Relaxed structures: Rh

One point defect at a time was put into pure Rh: Rh interstitial; B interstitial; He interstitial. The perfect cell has 27 atoms. Its lattice was held, and the atoms relaxed.

A neutral B interstitial in Rh (Fm-3m), 27-atom cell, relaxed in r2SCAN (VASP):
{"group": "Fm-3m", "cell": {"a": 11.414}, "sites": [["B", "4b", 0, 0, 0.5], ["Rh", "4a", 0, 0, 0], ["Rh", "24e", 0, 0, 0.3225], ["Rh", "32f", 0.1675, 0.1675, 0.3325], ["Rh", "48h", 0, 0.1673, 0.1673]]}

A neutral B interstitial in Rh (Fm-3m), 27-atom cell, relaxed in PBEsol (VASP):
{"group": "Fm-3m", "cell": {"a": 11.337}, "sites": [["B", "4b", 0, 0, 0.5], ["Rh", "4a", 0, 0, 0], ["Rh", "24e", 0, 0, 0.3224], ["Rh", "32f", 0.1675, 0.1675, 0.3325], ["Rh", "48h", 0, 0.1673, 0.1673]]}

A neutral He interstitial in Rh (Fm-3m), 27-atom cell, relaxed in r2SCAN+rVV10 (VASP):
{"group": "Fm-3m", "cell": {"a": 11.385}, "sites": [["He", "4b", 0, 0, 0.5], ["Rh", "4a", 0, 0, 0], ["Rh", "24e", 0, 0, 0.3215], ["Rh", "32f", 0.1662, 0.1662, 0.3338], ["Rh", "48h", 0, 0.167, 0.167]]}
